Relaxed structures: TiVCo2Si2

Films of TiVCo2Si2 with (100) faces were cut to different thicknesses. Each has the bulk's composition, and bare surfaces. Indices refer to the conventional cell of the ordered crystal (Pmn21). The in-plane lattice was held at the bulk's, and all atoms relaxed.

The (100) surface of TiVCo2Si2 (Pmn21), 3.6 Å film, relaxed in PBE:
12
Lattice="6.0335 0 0 0 6.8761 0 0 0 14.8108" pbc="T T F"
Si 5.868 0.763 6.133
Si 2.832 2.834 6.167
Co 3.537 0.469 6.626
Co 0.464 2.956 6.786
Ti 1.422 5.469 6.782
V 4.342 4.7 7.091
V 1.691 1.261 7.72
Ti 4.611 2.031 8.028
Co 5.57 6.394 8.024
Co 2.497 3.907 8.185
Si 3.202 6.272 8.643
Si 0.166 4.201 8.678

The (100) surface of TiVCo2Si2 (Pmn21), 5.4 Å film, relaxed in PBE:
18
Lattice="6.0335 0 0 0 6.8761 0 0 0 16.6216" pbc="T T F"
Si 3.056 3.097 6.168
Si 5.531 0.557 6.275
Co 3.128 0.789 6.5
Co 0.868 2.5 6.565
Ti 1.534 5.462 6.605
V 4.604 4.944 6.76
V 1.326 1.209 8.311
Ti 4.426 2.032 8.311
Si 0.248 3.873 8.311
Co 2.541 4.011 8.311
Si 3.288 6.337 8.311
Co 5.798 6.289 8.311
V 4.604 4.944 9.862
Ti 1.534 5.462 10.017
Co 3.128 0.789 10.121
Co 0.868 2.5 10.056
Si 5.531 0.557 10.346
Si 3.056 3.097 10.453

The (100) surface of TiVCo2Si2 (Pmn21), 7.2 Å film, relaxed in PBE:
24
Lattice="6.0335 0 0 0 6.8761 0 0 0 18.4323" pbc="T T F"
Si 5.832 0.551 6.283
Si 2.946 2.911 6.281
Ti 1.504 5.335 6.475
Co 3.471 0.545 6.62
Co 0.633 2.783 6.648
V 4.465 4.956 6.681
V 1.604 1.36 8.122
Ti 4.631 2.119 8.114
Co 2.338 3.931 8.297
Co 5.353 6.421 8.32
Si 0.073 4.247 8.35
Si 3.072 6.098 8.394
Si 2.962 2.66 10.038
Co 3.695 0.493 10.135
Si 5.96 0.809 10.082
Co 0.681 2.982 10.112
V 4.43 4.798 10.311
Ti 1.403 5.557 10.318
V 1.568 1.518 11.752
Co 2.562 3.983 11.813
Co 5.4 6.221 11.785
Ti 4.53 1.897 11.958
Si 0.202 3.989 12.149
Si 3.088 6.349 12.151
